Na3YV2O8 (P-3m1)

The starting structure is that of K3TmV2O8 (P-3m1), with Tm replaced by Y, and K replaced by Na.

Method
VASP relaxed the atoms and the lattice in PBE+U, with PBE PAW potentials (O, Na_pv, V_pv, Y_sv), a 520 eV cutoff, Gaussian smearing of 0.05 eV, U = 3.25 eV on V d and 5×5×3 k-points along the computed cell's own vectors. r2SCAN was run once at that geometry, with no U, from the same starting spins. The spins are collinear and spin–orbit coupling is left out, so no moment has an orbital part. An atom's moment is the part within a sphere round it, so the atoms' moments needn't add up to the cell's.

Computing times, on virtual CPUs of a shared Intel Xeon server
Method | k-points | Work | Runs | Total CPU time
PBE+U (VASP) | 5×5×3 | 1 cell of 14 atoms, relaxed | 5 | 81 min
r2SCAN (VASP) | 5×5×3 | 1 cell of 14 atoms, fixed geometry | 1 | 13 min
A total includes any relaxation, mostly from another method's geometry, and further runs for band edges, spin states, other properties or references, whose cells and meshes can differ.

A machine-learned potential finds that the relaxed structure, once disturbed, distorts and gains about 50 meV per atom or more. The PBE+U formation energy is against the pure elements, each relaxed by the same method but with no U on V. It includes the fitted corrections of Wang et al. (2021) that the Materials Project uses: −0.687 eV for each O and −1.700 eV for each V. In a test on known compounds, such values lay typically 0.05 eV per atom from measured enthalpies, and over 0.18 in one case of ten. It doesn't show whether the crystal is stable against other compounds.

Results
Property | Method and value
Net spin moment of the 14-atom cell | PBE+U gives 0.00 μB, r2SCAN gives 0.00 μB
Formation energy | PBE+U gives −2.640 eV/atom
Volume | PBE+U gives 15.23 Å³ per atom

In PBE+U the state given has no atom with a moment of 0.1 μB or more, and a gap at the computed k-points. Its spins started with sizes of 3 μB on V. The crystal was first relaxed from a start with parallel spins, and two other patterns of signs were then tried at that geometry. Both ended with much the same moments as the first. An order that wasn't tried may lie lower. The relaxation kept the symmetry of the atoms and their starting spins. Any distortions of under 0.02 Å were then averaged out.

Structure
The crystal is trigonal, P-3m1 (No. 164), with a = 5.915 Å, c = 7.038 Å. These and the sites are of the conventional cell, and the computed one has 14 atoms.

Element | Site | Position | Spin moment in PBE+U (μB) | Spin moment in r2SCAN (μB)
O | 2d | 1/3, 2/3, 0.0232 | 0.00 | 0.00
O | 6i | 0.3467, 0.1734, 0.3079 | 0.00 | 0.00
Na | 2d | 1/3, 2/3, 0.3346 | 0.00 | 0.00
Na | 1a | 0, 0, 0 | 0.00 | 0.00
V | 2d | 2/3, 1/3, 0.2150 | 0.00 | 0.00
Y | 1b | 0, 0, 1/2 | 0.00 | 0.00